Relaxed structures: Mg7ZnO8

One point defect at a time was put into Mg7ZnO8: Mg vacancy (site 1 of 3); Mg vacancy (site 3 of 3). The perfect cell has 32 atoms. Its lattice was held, and the atoms relaxed.

A neutral Mg vacancy (site 1 of 3) in Mg7ZnO8 (Cmmm), 32-atom cell, spin-polarized, relaxed in LDA (VASP):
31
Lattice="-2.9491 -5.8968 0 -5.8982 0 -4.1694 5.8982 0 -4.1694" pbc="T T T"
O -4.418 -4.411 -6.252
O -1.472 -4.434 -6.264
Mg 0.024 -2.897 -6.306
O -1.481 -1.476 -6.256
Zn 0.029 -0.033 -6.303
Mg -2.968 -2.938 -6.209
O 1.466 -1.468 -6.154
Mg -2.974 -0.027 -6.202
O 0.004 -5.89 -4.169
O -5.803 -5.809 -4.169
O 2.85 -5.827 -4.169
Mg -7.394 -4.512 -4.169
Mg -1.436 -4.445 -4.169
Mg 1.44 -4.397 -4.169
Mg -4.397 -4.34 -4.169
O -5.988 -3.03 -4.169
O -2.848 -3.031 -4.169
O -0.006 -2.95 -4.169
O 2.948 -2.948 -4.169
Mg -1.531 -1.474 -4.169
Mg 1.484 -1.474 -4.169
Mg 4.447 -1.479 -4.169
O 0.005 -0.006 -4.169
O 1.466 -1.468 -2.185
O -4.418 -4.411 -2.087
O -1.472 -4.434 -2.074
Mg -2.968 -2.938 -2.129
O -1.481 -1.476 -2.083
Mg -2.974 -0.027 -2.137
Mg 0.024 -2.897 -2.033
Zn 0.029 -0.033 -2.036

A neutral Mg vacancy (site 3 of 3) in Mg7ZnO8 (Cmmm), 32-atom cell, spin-polarized, relaxed in LDA (VASP):
31
Lattice="-2.9491 -5.8968 0 -5.8982 0 -4.1694 5.8982 0 -4.1694" pbc="T T T"
Zn -2.975 -5.866 -6.254
O -4.417 -4.462 -6.254
O -1.46 -4.424 -6.254
Mg -2.942 -2.978 -6.254
Mg 0.043 -2.934 -6.254
O -1.461 -1.478 -6.254
O 1.352 -1.365 -6.254
Mg -2.929 -0.042 -6.254
O -2.949 -2.949 -4.277
O -2.948 -5.888 -4.164
Mg -7.386 -4.395 -4.208
Mg 1.491 -4.392 -4.229
O -5.899 -2.947 -4.179
O -0.001 -2.947 -4.16
Mg 1.509 -1.505 -4.193
Mg 4.387 -1.504 -4.208
O -2.949 -0.018 -4.166
O 2.949 -0.018 -4.173
Mg -4.407 -4.392 -4.11
Mg -1.488 -4.395 -4.13
O 2.949 -2.949 -4.062
Mg -4.39 -1.505 -4.146
Mg -1.511 -1.504 -4.131
Zn -2.931 -5.797 -2.085
O -4.52 -4.493 -2.085
O -1.397 -4.525 -2.085
Mg -0.048 -2.927 -2.085
O 1.464 -1.487 -2.085
O -1.348 -1.351 -2.085
Mg -2.972 -0.052 -2.085
O -2.948 -5.888 -0.005
